Monoclinic Hf3CN2 from first principles

The starting structure is that of HfN (Fm-3m), with 1/3 of the N replaced by C in one ordered arrangement.

VASP relaxed the cell in r2SCAN, with PBE PAW potentials (C, N, Hf_pv), a 520 eV cutoff, Gaussian smearing of 0.1 eV. A copy was also relaxed with the machine-learned potential PET-OMAD-S.

Computing times, on virtual CPUs of a shared Intel Xeon server
Method | k-points | One run
r2SCAN (VASP) | 6×10×4 | not given
r2SCAN (GPAW) | 6×10×4 | 11 min on 8 CPUs
SCAN (VASP) | 6×10×4 | not given
PET-OMAD-S | n/a | under 1 s on 1 CPU
One run is the wall time to compute the 12-atom cell from scratch, at fixed geometry with those k-points, plus any analysis of its bands, orbitals and charges, which differs between methods.

The formation energy's elemental references include diamond-cubic C. The density of states is a broadened average over interpolated bands, and can be 20% or more from the value at the Fermi level itself. The k-mesh alone can make changes of about 3% in the density of states, so its trend here is hardly resolved.

data_Hf3CN2
_symmetry_space_group_name_H-M 'P21/m'
_symmetry_Int_Tables_number 11
_cell_length_a 5.584
_cell_length_b 3.221
_cell_length_c 7.881
_cell_angle_alpha 90
_cell_angle_beta 90.03
_cell_angle_gamma 90
loop_
_atom_site_label
_atom_site_fract_x
_atom_site_fract_y
_atom_site_fract_z
C1 0.4156 0.25 0.6689
N1 0.7542 0.25 0.0011
N2 0.082 0.25 0.3289
Hf1 0.4192 0.25 0.1689
Hf2 0.7456 0.25 0.4993
Hf3 0.087 0.25 0.8313

Formation energy (eV/atom): r2SCAN gives −1.781, PET-OMAD-S gives −1.696
Volume per atom (Å³): r2SCAN gives 11.81, PET-OMAD-S gives 11.66
Bulk modulus (GPa): PET-OMAD-S gives 252
Density of states within 0.4 eV of E_F (states/eV per atom): r2SCAN gives 0.24

It has no band gap in r2SCAN, and the states at the Fermi level are mainly Hf d.

At 0 K, PET-OMAD-S finds no imaginary vibration in a supercell of 24 atoms.